Relaxed structures: TaNbV2O8

In TaNbV2O8, the spins of the V atoms were started parallel, alternating in sign from one plane of V to the next, or absent. Indices refer to the conventional cell of the ordered crystal (P-1). The atoms, the lattice and the sizes of the moments relaxed in each state.

TaNbV2O8 (P-1), spins ferromagnetic, relaxed in PBE (VASP):
{"group": "P-1", "cell": {"a": 4.744, "b": 5.596, "c": 5.61, "alpha": 64.67, "beta": 89.98, "gamma": 89.98}, "sites": [["Nb", "1f", 0.5, 0, 0.5], ["O", "2i", 0.1999, 0.8523, 0.346], ["O", "2i", 0.2003, 0.3471, 0.8547], ["O", "2i", 0.2992, 0.8526, 0.8466], ["O", "2i", 0.2996, 0.3466, 0.3552], ["Ta", "1a", 0, 0, 0], ["V", "1e", 0.5, 0.5, 0], ["V", "1g", 0, 0.5, 0.5]]}

TaNbV2O8 (P-1), spins alternating (001) planes, relaxed in PBE (VASP):
{"group": "P-1", "cell": {"a": 4.734, "b": 5.608, "c": 5.612, "alpha": 64.73, "beta": 89.97, "gamma": 89.99}, "sites": [["Nb", "1f", 0.5, 0, 0.5], ["O", "2i", 0.2006, 0.8514, 0.3456], ["O", "2i", 0.2019, 0.3456, 0.8555], ["O", "2i", 0.2979, 0.3448, 0.3563], ["O", "2i", 0.2985, 0.8518, 0.8462], ["Ta", "1a", 0, 0, 0], ["V", "1e", 0.5, 0.5, 0], ["V", "1g", 0, 0.5, 0.5]]}

TaNbV2O8 (P-1), no spin, relaxed in PBE (VASP):
{"group": "P-1", "cell": {"a": 4.777, "b": 5.574, "c": 5.584, "alpha": 62.8, "beta": 89.98, "gamma": 89.98}, "sites": [["Nb", "1f", 0.5, 0, 0.5], ["O", "2i", 0.1972, 0.1521, 0.6437], ["O", "2i", 0.2045, 0.6449, 0.1526], ["O", "2i", 0.2943, 0.6429, 0.6526], ["O", "2i", 0.3003, 0.1526, 0.1418], ["Ta", "1a", 0, 0, 0], ["V", "1e", 0.5, 0.5, 0], ["V", "1g", 0, 0.5, 0.5]]}
